Tetragonal Mn2Co3Ni3 from first principles

This crystal was modelled from Fe2Co3Ni3 (P4mm; itself made from Ni3Fe by substitution) by replacing Fe by Mn.

How was it computed?
GPAW relaxed the cell in PBE, with GPAW's PBE PAW data sets, plane waves to 650 eV, Gaussian smearing of 0.1 eV. That geometry also served for SCAN (VASP) and PBEsol (Quantum ESPRESSO). A copy was also relaxed with the machine-learned potential SevenNet-0.

Computing times, on virtual CPUs of a shared server
Method | k-points | One run
PBE (GPAW) | 11×11×6 | 6.1 min on 8 CPUs
PBEsol (Quantum ESPRESSO) | 11×11×6 | not given
SCAN (VASP) | 11×11×6 | not given
SevenNet-0 | n/a | under 1 s on 1 CPU
One run is the wall time to compute the 8-atom cell from scratch, at fixed geometry with those k-points, plus any analysis of its bands, orbitals and charges, which differs between methods.

The density of states is a broadened average over interpolated bands, and can be 20% or more from the value at the Fermi level itself. The formation energy's elemental references include antiferromagnetic fcc Mn. The spins were started parallel, and another order may lie lower.

Where are the atoms?
The crystal is tetragonal (P4mm). Its primitive cell in POSCAR format:
Mn2Co3Ni3
1.0
3.549 0 0
0 3.549 0
0 0 7.0861
Mn Co Ni
2 3 3
Direct
0 0 0.0039
0 0 0.4967
0 0.5 0.2517
0.5 0 0.2517
0.5 0.5 0.4994
0 0.5 0.7485
0.5 0 0.7485
0.5 0.5 0.9994

What does the calculation predict?
Property | Method and value
Formation energy (eV/atom) | PBE gives −0.002, SevenNet-0 gives −0.014
Spin moment per atom (μB) | PBE gives 1.30, SCAN gives 1.79, PBEsol gives 1.41
Volume per atom (Å³) | PBE gives 11.16, SevenNet-0 gives 11.18
Bulk modulus (GPa) | SevenNet-0 gives 106
Density of states at E_F (states/eV per atom) | PBE gives 1.40, SCAN gives 0.61, PBEsol gives 1.39

It has no band gap in PBE, and the states at the Fermi level are mainly Co d, Ni d and Mn d.

What is known of its stability?
At 0 K, SevenNet-0 finds no imaginary vibration in a supercell of 32 atoms.